Computed properties of Ga6AlSb7 (R3)

The starting structure is that of GaSb (F-43m), with 1/7 of the Ga replaced by Al in one ordered arrangement.

The geometry is from PBE (Quantum ESPRESSO, 80 Ry cutoff) under symmetry constraints. Single-point runs followed with the hybrid HSE06 (VASP) and r2SCAN (VASP). Values from the machine-learned potential SevenNet-l3i5 follow a separate relaxation.

Computing times, on virtual CPUs of a shared server
Method | k-points | One run
PBE (Quantum ESPRESSO) | 4×4×4 | 3 min on 12 CPUs
r2SCAN (VASP) | 4×4×4 | not given
HSE06 (VASP) | 2×2×2 | not given
SevenNet-l3i5 | n/a | under 1 s on 1 CPU
One run is the wall time to compute the 14-atom cell from scratch, at fixed geometry with those k-points, plus any analysis of its bands, orbitals and charges, which differs between methods.

The crystal is trigonal (R3). Its primitive cell in extended XYZ format, in Å:
14
Lattice="5.8154 3.3575 3.5878 -5.8154 3.3575 3.5878 0 -6.715 3.5878" pbc="T T T"
Al 0 0 9.224
Ga -0.83 -2.397 2.052
Ga -2.493 -0.478 5.635
Ga 1.661 -1.92 5.635
Ga -1.661 1.917 2.052
Ga 2.491 0.479 2.052
Ga 0.832 2.398 5.635
Sb -0.832 -2.399 4.743
Sb -2.495 -0.481 8.327
Sb 1.664 -1.92 8.327
Sb 0 0 1.156
Sb -1.662 1.92 4.743
Sb 2.494 0.479 4.743
Sb 0.831 2.401 8.327

Al has 4 Sb at 2.69 to 2.70 Å; Ga has 4 Sb at 2.69 Å.

Property | Method and value
Band gap (eV) | PBE gives 0.00, HSE06 gives 0.71, r2SCAN gives 0.34
Formation energy (eV/atom) | PBE gives −0.165, SevenNet-l3i5 gives −0.136
Volume per atom (Å³) | PBE gives 30.02, SevenNet-l3i5 gives 29.55
Bulk modulus (GPa) | SevenNet-l3i5 gives 27

It has no band gap in PBE.

At 0 K, SevenNet-l3i5 finds no imaginary vibration at the zone centre.